Relaxed structures: CeNiGe

In CeNiGe, every Ge atom was replaced by Si or Pb. Each began in the structure of CeNiGe, and the atoms and the lattice relaxed within its symmetry.

CeNiGe (P63/mmc), unstable to distortion according to a learned potential, relaxed in PBEsol (VASP):
{"group": "P6_3/mmc", "cell": {"a": 4.154, "c": 7.436}, "sites": [["Ce", "2a", 0, 0, 0], ["Ge", "2d", "1/3", "2/3", 0.75], ["Ni", "2c", "1/3", "2/3", 0.25]]}

CeNiGe (P63/mmc), unstable to distortion according to a learned potential, relaxed in r2SCAN (VASP):
{"group": "P6_3/mmc", "cell": {"a": 4.168, "c": 7.624}, "sites": [["Ce", "2a", 0, 0, 0], ["Ge", "2d", "1/3", "2/3", 0.75], ["Ni", "2c", "1/3", "2/3", 0.25]]}

CeNiPb (P63/mmc), unstable to distortion according to a learned potential, relaxed in r2SCAN (VASP):
{"group": "P6_3/mmc", "cell": {"a": 4.537, "c": 7.636}, "sites": [["Ce", "2a", 0, 0, 0], ["Ni", "2c", "1/3", "2/3", 0.25], ["Pb", "2d", "1/3", "2/3", 0.75]]}

CeNiSi (P63/mmc), held on the lattice of CeNiGe, spin-polarized, relaxed in PBEsol (VASP):
{"group": "P6_3/mmc", "cell": {"a": 4.154, "c": 7.436}, "sites": [["Ce", "2a", 0, 0, 0], ["Ni", "2c", "1/3", "2/3", 0.25], ["Si", "2d", "1/3", "2/3", 0.75]]}
